Magnetic moments of Ba6SrV10 (R-3m)

The starting structure is that of Ba7Al10 (R-3m), with Al replaced by V, and the Ba on one of its sites replaced by Sr.

VASP relaxed the atoms and the lattice in PBE, with PBE PAW potentials (V_pv, Sr_sv, Ba_sv_GW), a 520 eV cutoff, Gaussian smearing of 0.1 eV and 5×5×5 k-points along the computed cell's own vectors. The spins are collinear and spin–orbit coupling is left out, so no moment has an orbital part. An atom's moment is the part within a sphere round it, so the atoms' moments needn't add up to the cell's. In a test, a search of spin orders like the one below ended with antiparallel spins for three in four known antiferromagnets, and with parallel ones for seven in eight ferromagnets.

Computing times, on virtual CPUs of a shared Intel Xeon server
Method | k-points | Work | Runs | Total CPU time
PBE (VASP) | 5×5×5 | 1 cell of 17 atoms, relaxed | 12 | 32 h
A total includes any relaxation, mostly from another method's geometry, and further runs for band edges, spin states, other properties or references, whose cells and meshes can differ.

A machine-learned potential finds that the relaxed structure, once disturbed, distorts and gains about 24 meV per atom or more. The PBE formation energy is against the pure elements, each relaxed by the same method, and has no fitted corrections. In a test on known compounds, such values lay typically 0.05 eV per atom from measured enthalpies, and over 0.18 in one case of ten.

Property | Method and value
Net spin moment of the 17-atom cell | PBE gives 0.00 μB
Formation energy | PBE gives 0.738 eV/atom
Volume | PBE gives 30.45 Å³ per atom

In PBE the state given has no atom with a moment of 0.1 μB or more, and no gap or one of under 0.1 eV. Its spins started with sizes of 2.5 μB on V. The crystal was first relaxed from a start with parallel spins, and two other patterns of signs were then tried at that geometry. The first state is the one given. The nearest other had antiparallel spins that cancel, and lay within 1 meV per atom of V of it, above or below. So small a difference leaves the true order open. The relaxation kept the symmetry of the atoms and their starting spins. Any distortions of under 0.02 Å were then averaged out.

As the formation energy is positive, the crystal is unstable against its elements in this method.

The crystal is trigonal (R-3m). Its 17-atom cell in fractional coordinates:
a, b, c = 6.228, 6.228, 15.826 Å; α, β, γ = 90°, 101.35°, 120°
V 0.4404 0.7202 0.1607
V 0.5596 0.2798 0.8393
V 0.5913 0.7957 0.387
V 0.4087 0.2043 0.613
V 0.7567 0.3784 0.7252
V 0.3468 0.9685 0.7252
V 0.3468 0.3784 0.7252
V 0.2433 0.6216 0.2748
V 0.6532 0.0315 0.2748
V 0.6532 0.6216 0.2748
Sr 0 0.5 0.5
Ba 0.7393 0.8697 0.609
Ba 0.2607 0.1303 0.391
Ba 0.8999 0.9499 0.8498
Ba 0.1001 0.0501 0.1502
Ba 0.2803 0.6401 0.9204
Ba 0.7197 0.3599 0.0796

Spin moments in μB, in the same order of atoms:
PBE: 0.00 0.00 0.00 0.00 0.00 0.00 0.00 0.00 0.00 0.00 0.00 0.00 0.00 0.00 0.00 0.00 0.00